Relaxed structures: Fe3Al2Si3

In Fe3Al2Si3, one Al atom in 8 (13-fold site) was replaced by Mn, Cu or Te. All runs used one cell of 32 atoms, in which the atoms and the lattice relaxed.

Mn substituting for Al (13-fold site) in Fe3Al2Si3 (P-1), 1 in 8, spin-polarized, relaxed in r2SCAN (doubtful):
32
Lattice="-3.3816 -6.1494 0.0201 2.5126 -1.8921 6.7994 -5.7873 6.1308 0.0339" pbc="T T T"
Mn -2.394 -2.012 0.176
Fe -3.27 -4.306 0.409
Al -6.983 -2.126 0.432
Fe -4.473 1.83 0.419
Si -5.689 -0.082 0.806
Si -1.062 -0.112 0.799
Fe -8.009 -0.289 1.649
Fe -3.447 -0.265 1.617
Al -4.4 -2.679 1.873
Al -5.748 3.439 1.871
Si -2.121 -4.267 2.391
Si -3.314 1.894 2.383
Fe -1.015 1.003 2.833
Fe -5.613 1.004 2.855
Si -6.767 -1.151 3.246
Si -2.186 -1.154 3.186
Si 0.106 -0.78 3.633
Si -4.477 -0.76 3.653
Fe -5.622 -2.916 4.013
Fe -1.056 -2.916 4.018
Si -3.354 -3.789 4.472
Si -4.532 2.34 4.47
Al -0.966 -5.337 4.976
Al -2.158 0.778 4.974
Fe 1.346 -1.653 5.238
Fe -3.244 -1.627 5.252
Si -5.557 -1.836 6.079
Si -1.013 -1.821 6.061
Fe -2.234 -3.75 6.443
Fe -3.321 2.383 6.426
Al -4.259 0.209 6.51
Al 0.328 0.178 6.494

Mn substituting for Al (13-fold site) in Fe3Al2Si3 (P-1), 1 in 8, spin-polarized, relaxed in PBEsol:
32
Lattice="-3.3792 -6.1289 0.0181 2.5113 -1.884 6.7874 -5.7758 6.1063 0.0312" pbc="T T T"
Mn -2.395 -1.987 0.15
Fe -3.263 -4.283 0.404
Al -6.976 -2.123 0.426
Fe -4.463 1.816 0.415
Si -5.686 -0.081 0.813
Si -1.066 -0.118 0.809
Fe -8.001 -0.289 1.641
Fe -3.447 -0.277 1.604
Al -4.376 -2.664 1.874
Al -5.732 3.433 1.873
Si -2.109 -4.251 2.381
Si -3.295 1.878 2.375
Fe -5.604 1.005 2.848
Fe -1.014 1.006 2.827
Si -6.756 -1.173 3.221
Si -2.18 -1.179 3.158
Si 0.106 -0.754 3.645
Si -4.469 -0.739 3.66
Fe -5.609 -2.917 4.003
Fe -1.052 -2.916 4.008
Si -3.354 -3.777 4.466
Si -4.535 2.325 4.469
Al -0.964 -5.321 4.961
Al -2.163 0.766 4.952
Fe 1.344 -1.651 5.236
Fe -3.232 -1.622 5.244
Si -1.001 -1.821 6.037
Si -5.545 -1.83 6.055
Fe -2.225 -3.735 6.433
Fe -3.314 2.376 6.412
Al -4.256 0.22 6.501
Al 0.334 0.179 6.485

Cu substituting for Al (13-fold site) in Fe3Al2Si3 (P-1), 1 in 8, spin-polarized, relaxed in r2SCAN:
32
Lattice="-3.3691 -6.1454 0.0429 2.4913 -1.9093 6.8019 -5.7597 6.1232 0.0241" pbc="T T T"
Fe -3.287 -4.369 0.409
Al -6.953 -2.118 0.412
Fe -4.462 1.836 0.401
Cu -2.292 -2.183 0.692
Si -1.114 -0.166 0.75
Si -5.693 -0.058 0.79
Fe -7.987 -0.307 1.639
Fe -3.479 -0.259 1.613
Al -4.421 -2.718 1.876
Al -5.71 3.438 1.852
Si -2.121 -4.275 2.385
Si -3.31 1.893 2.369
Fe -1.02 1.001 2.806
Fe -5.599 1.006 2.854
Si -6.749 -1.147 3.248
Si -2.186 -1.15 3.181
Si 0.097 -0.769 3.622
Si -4.471 -0.771 3.66
Fe -5.606 -2.925 4.021
Fe -1.062 -2.92 4.012
Si -3.323 -3.792 4.477
Si -4.519 2.344 4.46
Al -0.933 -5.309 5.03
Al -2.158 0.773 4.96
Fe 1.342 -1.64 5.212
Fe -3.223 -1.632 5.251
Si -0.961 -1.882 6.069
Si -5.534 -1.843 6.075
Fe -3.316 2.38 6.386
Fe -2.184 -3.754 6.467
Al -4.285 0.246 6.464
Al 0.319 0.166 6.457

Cu substituting for Al (13-fold site) in Fe3Al2Si3 (P-1), 1 in 8, spin-polarized, relaxed in PBEsol:
32
Lattice="-3.368 -6.1333 0.0406 2.4924 -1.9041 6.7938 -5.7528 6.1083 0.0211" pbc="T T T"
Fe -3.278 -4.355 0.413
Al -6.947 -2.121 0.411
Fe -4.455 1.824 0.4
Cu -2.337 -2.12 0.539
Si -1.111 -0.157 0.768
Si -5.67 -0.073 0.808
Fe -7.988 -0.316 1.635
Fe -3.465 -0.247 1.626
Al -4.39 -2.689 1.876
Al -5.699 3.436 1.856
Si -2.112 -4.273 2.382
Si -3.296 1.889 2.363
Fe -1.018 1.005 2.809
Fe -5.593 1.012 2.852
Si -6.739 -1.17 3.224
Si -2.182 -1.177 3.16
Si 0.097 -0.75 3.64
Si -4.461 -0.747 3.667
Fe -5.593 -2.926 4.008
Fe -1.059 -2.923 4.005
Si -3.333 -3.784 4.476
Si -4.521 2.337 4.462
Al -2.167 0.759 4.946
Al -0.947 -5.307 5.014
Fe 1.35 -1.64 5.212
Fe -3.217 -1.63 5.252
Si -0.953 -1.898 6.069
Si -5.52 -1.843 6.057
Fe -3.304 2.376 6.378
Fe -2.197 -3.756 6.451
Al -4.273 0.241 6.475
Al 0.32 0.159 6.453

Te substituting for Al (13-fold site) in Fe3Al2Si3 (P-1), 1 in 8, spin-polarized, relaxed in r2SCAN (doubtful):
32
Lattice="-3.4021 -6.3222 0.0791 2.4652 -1.9751 6.8595 -5.7591 6.267 0.027" pbc="T T T"
Fe -4.457 1.87 0.426
Fe -3.243 -4.432 0.467
Al -6.998 -2.186 0.458
Te -2.388 -2.219 0.609
Si -1.063 0.06 0.723
Si -5.674 -0.107 0.803
Fe -8.018 -0.358 1.682
Fe -3.439 -0.277 1.667
Al -4.713 -2.908 1.937
Al -5.607 3.417 1.955
Si -3.335 1.847 2.44
Si -2.126 -4.511 2.516
Fe -5.613 0.962 2.906
Fe -1.024 0.997 2.858
Si -6.785 -1.245 3.314
Si -2.195 -1.121 3.366
Si 0.099 -0.825 3.604
Si -4.498 -0.878 3.665
Fe -1.071 -3.014 4.042
Fe -5.646 -3.049 4.111
Si -3.363 -3.876 4.54
Si -4.556 2.44 4.507
Al -1.009 -5.535 5.019
Al -2.17 0.856 5.042
Fe -3.272 -1.708 5.309
Fe 1.308 -1.637 5.258
Si -1.039 -1.863 6.093
Si -5.61 -1.971 6.191
Al -4.252 0.08 6.445
Al 0.281 0.203 6.424
Fe -2.206 -3.894 6.543
Fe -3.454 2.397 6.531

Te substituting for Al (13-fold site) in Fe3Al2Si3 (P-1), 1 in 8, spin-polarized, relaxed in PBEsol:
32
Lattice="-3.3904 -6.2935 0.0705 2.4621 -1.9602 6.8267 -5.7551 6.2472 0.0358" pbc="T T T"
Fe -3.238 -4.395 0.445
Al -6.985 -2.168 0.436
Fe -4.447 1.866 0.42
Te -2.381 -2.194 0.554
Si -5.657 -0.102 0.834
Si -1.053 0.065 0.758
Fe -7.99 -0.355 1.67
Fe -3.431 -0.294 1.652
Al -4.667 -2.869 1.947
Al -5.596 3.432 1.96
Si -3.324 1.838 2.427
Si -2.103 -4.483 2.484
Fe -5.605 0.974 2.901
Fe -1.042 1.006 2.862
Si -6.774 -1.26 3.28
Si -2.191 -1.147 3.328
Si 0.102 -0.783 3.613
Si -4.495 -0.833 3.681
Fe -1.071 -2.995 4.024
Fe -5.649 -3.028 4.096
Si -3.362 -3.86 4.505
Si -4.562 2.434 4.481
Al -1.011 -5.513 4.97
Al -2.185 0.85 5.008
Fe 1.308 -1.64 5.249
Fe -3.266 -1.716 5.297
Si -1.037 -1.841 6.049
Si -5.603 -1.944 6.149
Al -4.237 0.083 6.449
Al 0.281 0.213 6.404
Fe -2.202 -3.858 6.5
Fe -3.461 2.411 6.496
